Relaxed structures: SrPdZnGe2

A uniaxial stress strained SrPdZnGe2 along [100]. Positive strain is tensile. The atoms and the rest of the lattice relaxed, so that the only stress is the imposed one.

SrPdZnGe2 (I-4m2), relaxed in PBEsol (SIESTA):
{"group": "I-4m2", "cell": {"a": 4.269, "c": 10.654}, "sites": [["Ge", "4e", 0, 0, 0.3802], ["Pd", "2c", 0, 0.5, 0.25], ["Sr", "2a", 0, 0, 0], ["Zn", "2d", 0, 0.5, 0.75]]}

SrPdZnGe2 (I-4m2), -1.5% uniaxial strain along [100], relaxed in PBE (VASP):
{"group": "Imm2", "cell": {"a": 4.293, "b": 4.363, "c": 10.799}, "sites": [["Ge", "2b", 0, 0.5, 0.3798], ["Ge", "2b", 0, 0.5, 0.6202], ["Pd", "2a", 0, 0, 0.7493], ["Sr", "2b", 0, 0.5, 0.0002], ["Zn", "2a", 0, 0, 0.2504]]}

SrPdZnGe2 (I-4m2), -1.5% uniaxial strain along [100], relaxed in PBEsol (SIESTA):
{"group": "Imm2", "cell": {"a": 4.206, "b": 4.272, "c": 10.718}, "sites": [["Ge", "2b", 0, 0.5, 0.381], ["Ge", "2b", 0, 0.5, 0.6192], ["Pd", "2a", 0, 0, 0.749], ["Sr", "2b", 0, 0.5, 0.0001], ["Zn", "2a", 0, 0, 0.2507]]}

SrPdZnGe2 (I-4m2), +1.5% uniaxial strain along [100], relaxed in PBE (VASP):
{"group": "Imm2", "cell": {"a": 4.354, "b": 4.423, "c": 10.673}, "sites": [["Ge", "2b", 0, 0.5, 0.3785], ["Ge", "2b", 0, 0.5, 0.6215], ["Pd", "2a", 0, 0, 0.7495], ["Sr", "2b", 0, 0.5, 0.0003], ["Zn", "2a", 0, 0, 0.2502]]}

SrPdZnGe2 (I-4m2), +1.5% uniaxial strain along [100], relaxed in PBEsol (SIESTA):
{"group": "Imm2", "cell": {"a": 4.265, "b": 4.334, "c": 10.583}, "sites": [["Ge", "2b", 0, 0.5, 0.3795], ["Ge", "2b", 0, 0.5, 0.6207], ["Pd", "2a", 0, 0, 0.7491], ["Sr", "2b", 0, 0.5, 0.0001], ["Zn", "2a", 0, 0, 0.2506]]}

SrPdZnGe2 (I-4m2), +3% uniaxial strain along [100], relaxed in PBE (VASP):
{"group": "Imm2", "cell": {"a": 4.352, "b": 4.489, "c": 10.608}, "sites": [["Ge", "2b", 0, 0.5, 0.378], ["Ge", "2b", 0, 0.5, 0.6222], ["Pd", "2a", 0, 0, 0.7493], ["Sr", "2b", 0, 0.5, 0.0005], ["Zn", "2a", 0, 0, 0.2501]]}

SrPdZnGe2 (I-4m2), +3% uniaxial strain along [100], relaxed in PBEsol (SIESTA):
{"group": "Imm2", "cell": {"a": 4.263, "b": 4.398, "c": 10.521}, "sites": [["Ge", "2a", 0, 0, 0.3789], ["Ge", "2a", 0, 0, 0.6214], ["Pd", "2b", 0, 0.5, 0.7483], ["Sr", "2a", 0, 0, 0.0005], ["Zn", "2b", 0, 0.5, 0.2509]]}

SrPdZnGe2 (I-4m2), +3% uniaxial strain along [100], other dimensions held, relaxed in PBE (VASP):
{"group": "Imm2", "cell": {"a": 4.358, "b": 4.489, "c": 10.737}, "sites": [["Ge", "2b", 0, 0.5, 0.3779], ["Ge", "2b", 0, 0.5, 0.6222], ["Pd", "2a", 0, 0, 0.7493], ["Sr", "2b", 0, 0.5, 0.0005], ["Zn", "2a", 0, 0, 0.2501]]}

SrPdZnGe2 (I-4m2), +3% uniaxial strain along [100], other dimensions held, relaxed in PBEsol (SIESTA):
{"group": "Imm2", "cell": {"a": 4.27, "b": 4.398, "c": 10.648}, "sites": [["Ge", "2b", 0, 0.5, 0.3788], ["Ge", "2b", 0, 0.5, 0.6213], ["Pd", "2a", 0, 0, 0.7487], ["Sr", "2b", 0, 0.5, 0.0006], ["Zn", "2a", 0, 0, 0.2507]]}
